Relaxed structures: Sn2GeSTe2

In Sn2GeSTe2, every Sn atom was replaced by Cu or Pb. Each began in the structure of Sn2GeSTe2, and the atoms and the lattice relaxed within its symmetry.

Sn2GeSTe2 (P3m1), relaxed in PBEsol (VASP):
{"group": "P3m1", "cell": {"a": 4.221, "c": 10.455}, "sites": [["Ge", "1a", 0, 0, 0.4848], ["S", "1b", "1/3", "2/3", 0.3353], ["Sn", "1b", "1/3", "2/3", 0.8349], ["Sn", "1c", "2/3", "1/3", 0.2076], ["Te", "1a", 0, 0, 0.006], ["Te", "1c", "2/3", "1/3", 0.6314]]}

Cu2GeSTe2 (P3m1), held on the lattice of Sn2GeSTe2, relaxed in PBEsol (VASP):
{"group": "P3m1", "cell": {"a": 4.217, "c": 10.5}, "sites": [["Cu", "1b", "1/3", "2/3", 0.0291], ["Cu", "1c", "2/3", "1/3", 0.2961], ["Ge", "1a", 0, 0, 0.4197], ["S", "1b", "1/3", "2/3", 0.2414], ["Te", "1a", 0, 0, 0.9502], ["Te", "1c", "2/3", "1/3", 0.5635]]}
